Relaxed structures: CaVO3

In CaVO3 at 12 GPa, every Ca atom was replaced by Sr, Cd or Pb. Each began in the structure of CaVO3, and the atoms and the lattice relaxed at 12 GPa within its symmetry.

SrVO3 (Pm-3m), at 12 GPa, spin-polarized, relaxed in PBE (VASP):
{"group": "Pm-3m", "cell": {"a": 3.79}, "sites": [["O", "3d", 0, 0, 0.5], ["Sr", "1b", 0.5, 0.5, 0.5], ["V", "1a", 0, 0, 0]]}

CdVO3 (Pm-3m), at 12 GPa, relaxed in PBE (VASP):
{"group": "Pm-3m", "cell": {"a": 3.741}, "sites": [["Cd", "1b", 0.5, 0.5, 0.5], ["O", "3d", 0, 0, 0.5], ["V", "1a", 0, 0, 0]]}

PbVO3 (Pm-3m), at 12 GPa, spin-polarized, relaxed in PBE (VASP):
{"group": "Pm-3m", "cell": {"a": 3.824}, "sites": [["O", "3d", 0, 0, 0.5], ["Pb", "1b", 0.5, 0.5, 0.5], ["V", "1a", 0, 0, 0]]}
